Trigonal MgZn5Se4Te2 from first principles

MgZn5Se4Te2 was modelled from MgCd5Se4Te2 (P3m1; itself made from CdSe by substitution) by replacing Cd by Zn.

The geometry is from r2SCAN (our DFT code, 500 eV cutoff) under symmetry constraints. Values from the hybrid HSE06 (VASP) and PBEsol (our DFT code) follow a separate relaxation.

Computing times, on virtual CPUs of a shared AMD EPYC server
Method | k-points | One run
r2SCAN (our DFT code) | 7×7×1 | 54 s on 1 CPU
PBEsol (our DFT code) | 7×7×1 | 34 s on 1 CPU
MS2 (GPAW) | 7×7×1 | not given
mTASK (VASP) | 7×7×1 | not given
SCAN0 (VASP) | 4×4×1 | not given
HSE06 (VASP) | 4×4×1 | not given
HSE06 (our DFT code) | 4×4×1 | 69 s on 2 CPUs
One run is the wall time to compute the 12-atom cell from scratch, at fixed geometry with those k-points, plus any analysis of its bands, orbitals and charges, which differs between methods. Semilocal runs correct the energies, forces and stresses of HSE06 (VASP) and HSE06 (our DFT code) for a coarse k-mesh, and a single run's time leaves them out.

Spin-orbit coupling is left out of the properties listed below, though the crystal holds Te. The HSE06 k-mesh is coarse, which can put its gap about 0.1 eV off.

The crystal is trigonal (P3m1). Its primitive cell in POSCAR format:
MgZn5Se4Te2
1.0
4.1435 0 0
-2.0718 3.5884 0
0 0 20.4309
Mg Se Zn Te
1 4 5 2
Direct
0.3333 0.6667 0.6554
0.6667 0.3333 0.2979
0.6667 0.3333 0.6129
0.3333 0.6667 0.4555
0.6667 0.3333 0.9623
0.6667 0.3333 0.1776
0.3333 0.6667 0.3347
0.6667 0.3333 0.4924
0.6667 0.3333 0.8422
0.3333 0.6667 0.9992
0.3333 0.6667 0.1289
0.3333 0.6667 0.7927

At 0 K, r2SCAN finds no imaginary vibration at the zone centre, though PBEsol finds a vibration that is very soft or unstable.

Property | r2SCAN | HSE06 | PBEsol
Band gap (eV) | 1.17 | 1.58 | 0.62
Formation energy (eV/atom) | −0.820 | −0.843 | −0.636
Volume per atom (Å³) | 25.31 | 25.63 | 24.86
Bulk modulus (GPa) | n/a | n/a | 55

In r2SCAN the gap is direct; the valence edge is mainly Te p; the conduction edge is mainly Zn s and Se s. SCAN0 typically makes a semiconductor's gap 0.7 eV too wide. The hybrid SCAN0 in the program VASP disagrees on the band gap, giving 2.51 eV. mTASK in the program VASP disagrees on the band gap, giving 2.18 eV.